Relaxed structures: TaCo2Al

Biaxial strain was applied to TaCo2Al in the (001) plane. Positive strain is tensile. The atoms and the rest of the lattice relaxed, so that the only stress is the imposed one.

TaCo2Al (Fm-3m), spin-polarized, relaxed in optB88-vdW (SIESTA):
{"group": "Fm-3m", "cell": {"a": 5.959}, "sites": [["Al", "4b", 0, 0, 0.5], ["Co", "8c", 0.25, 0.25, 0.25], ["Ta", "4a", 0, 0, 0]]}

TaCo2Al (Fm-3m), -0.75% biaxial strain in the (001) plane, spin-polarized, relaxed in r2SCAN (our DFT code):
{"group": "I4/mmm", "cell": {"a": 4.155, "c": 5.964}, "sites": [["Al", "2b", 0, 0, 0.5], ["Co", "4d", 0, 0.5, 0.25], ["Ta", "2a", 0, 0, 0]]}

TaCo2Al (Fm-3m), -0.75% biaxial strain in the (001) plane, spin-polarized, relaxed in PBEsol (our DFT code):
{"group": "I4/mmm", "cell": {"a": 4.133, "c": 5.936}, "sites": [["Al", "2b", 0, 0, 0.5], ["Co", "4d", 0, 0.5, 0.25], ["Ta", "2a", 0, 0, 0]]}

TaCo2Al (Fm-3m), -0.75% biaxial strain in the (001) plane, spin-polarized, relaxed in r2SCAN+rVV10 (VASP):
{"group": "I4/mmm", "cell": {"a": 4.148, "c": 5.953}, "sites": [["Al", "2b", 0, 0, 0.5], ["Co", "4d", 0, 0.5, 0.25], ["Ta", "2a", 0, 0, 0]]}

TaCo2Al (Fm-3m), -0.75% biaxial strain in the (001) plane, spin-polarized, relaxed in HSE06 (our DFT code):
{"group": "I4/mmm", "cell": {"a": 4.168, "c": 5.976}, "sites": [["Al", "2b", 0, 0, 0.5], ["Co", "4d", 0, 0.5, 0.25], ["Ta", "2a", 0, 0, 0]]}

TaCo2Al (Fm-3m), -1.5% biaxial strain in the (001) plane, spin-polarized, relaxed in r2SCAN (our DFT code):
{"group": "I4/mmm", "cell": {"a": 4.124, "c": 6.009}, "sites": [["Al", "2b", 0, 0, 0.5], ["Co", "4d", 0, 0.5, 0.25], ["Ta", "2a", 0, 0, 0]]}

TaCo2Al (Fm-3m), -1.5% biaxial strain in the (001) plane, spin-polarized, relaxed in PBEsol (our DFT code):
{"group": "I4/mmm", "cell": {"a": 4.102, "c": 5.991}, "sites": [["Al", "2b", 0, 0, 0.5], ["Co", "4d", 0, 0.5, 0.25], ["Ta", "2a", 0, 0, 0]]}

TaCo2Al (Fm-3m), -1.5% biaxial strain in the (001) plane, spin-polarized, relaxed in r2SCAN+rVV10 (VASP):
{"group": "I4/mmm", "cell": {"a": 4.116, "c": 5.998}, "sites": [["Al", "2b", 0, 0, 0.5], ["Co", "4d", 0, 0.5, 0.25], ["Ta", "2a", 0, 0, 0]]}

TaCo2Al (Fm-3m), -1.5% biaxial strain in the (001) plane, spin-polarized, relaxed in HSE06 (our DFT code):
{"group": "I4/mmm", "cell": {"a": 4.137, "c": 6.016}, "sites": [["Al", "2b", 0, 0, 0.5], ["Co", "4d", 0, 0.5, 0.25], ["Ta", "2a", 0, 0, 0]]}

TaCo2Al (Fm-3m), -2.25% biaxial strain in the (001) plane, spin-polarized, relaxed in r2SCAN (our DFT code):
{"group": "I4/mmm", "cell": {"a": 4.093, "c": 6.058}, "sites": [["Al", "2b", 0, 0, 0.5], ["Co", "4d", 0, 0.5, 0.25], ["Ta", "2a", 0, 0, 0]]}

TaCo2Al (Fm-3m), -2.25% biaxial strain in the (001) plane, spin-polarized, relaxed in PBEsol (our DFT code):
{"group": "I4/mmm", "cell": {"a": 4.07, "c": 6.057}, "sites": [["Al", "2b", 0, 0, 0.5], ["Co", "4d", 0, 0.5, 0.25], ["Ta", "2a", 0, 0, 0]]}

TaCo2Al (Fm-3m), -2.25% biaxial strain in the (001) plane, spin-polarized, relaxed in LDA (VASP) (doubtful):
{"group": "I4/mmm", "cell": {"a": 4.03, "c": 6.066}, "sites": [["Al", "2b", 0, 0, 0.5], ["Co", "4d", 0, 0.5, 0.25], ["Ta", "2a", 0, 0, 0]]}

TaCo2Al (Fm-3m), -2.25% biaxial strain in the (001) plane, spin-polarized, relaxed in r2SCAN+rVV10 (VASP):
{"group": "I4/mmm", "cell": {"a": 4.085, "c": 6.047}, "sites": [["Al", "2b", 0, 0, 0.5], ["Co", "4d", 0, 0.5, 0.25], ["Ta", "2a", 0, 0, 0]]}

TaCo2Al (Fm-3m), -2.25% biaxial strain in the (001) plane, spin-polarized, relaxed in HSE06 (our DFT code):
{"group": "I4/mmm", "cell": {"a": 4.105, "c": 6.06}, "sites": [["Al", "2b", 0, 0, 0.5], ["Co", "4d", 0, 0.5, 0.25], ["Ta", "2a", 0, 0, 0]]}

TaCo2Al (Fm-3m), -2.25% biaxial strain in the (001) plane, spin-polarized, relaxed in optB88-vdW (SIESTA):
{"group": "I4/mmm", "cell": {"a": 4.119, "c": 6.15}, "sites": [["Al", "2b", 0, 0, 0.5], ["Co", "4d", 0, 0.5, 0.25], ["Ta", "2a", 0, 0, 0]]}

TaCo2Al (Fm-3m), -2.25% biaxial strain in the (001) plane, other dimensions held, spin-polarized, relaxed in r2SCAN (our DFT code):
{"group": "I4/mmm", "cell": {"a": 4.093, "c": 5.921}, "sites": [["Al", "2b", 0, 0, 0.5], ["Co", "4d", 0, 0.5, 0.25], ["Ta", "2a", 0, 0, 0]]}

TaCo2Al (Fm-3m), -2.25% biaxial strain in the (001) plane, other dimensions held, spin-polarized, relaxed in PBEsol (our DFT code):
{"group": "I4/mmm", "cell": {"a": 4.07, "c": 5.889}, "sites": [["Al", "2b", 0, 0, 0.5], ["Co", "4d", 0, 0.5, 0.25], ["Ta", "2a", 0, 0, 0]]}

TaCo2Al (Fm-3m), -2.25% biaxial strain in the (001) plane, other dimensions held, spin-polarized, relaxed in r2SCAN+rVV10 (VASP):
{"group": "I4/mmm", "cell": {"a": 4.085, "c": 5.91}, "sites": [["Al", "2b", 0, 0, 0.5], ["Co", "4d", 0, 0.5, 0.25], ["Ta", "2a", 0, 0, 0]]}

TaCo2Al (Fm-3m), -2.25% biaxial strain in the (001) plane, other dimensions held, spin-polarized, relaxed in HSE06 (our DFT code):
{"group": "I4/mmm", "cell": {"a": 4.105, "c": 5.939}, "sites": [["Al", "2b", 0, 0, 0.5], ["Co", "4d", 0, 0.5, 0.25], ["Ta", "2a", 0, 0, 0]]}
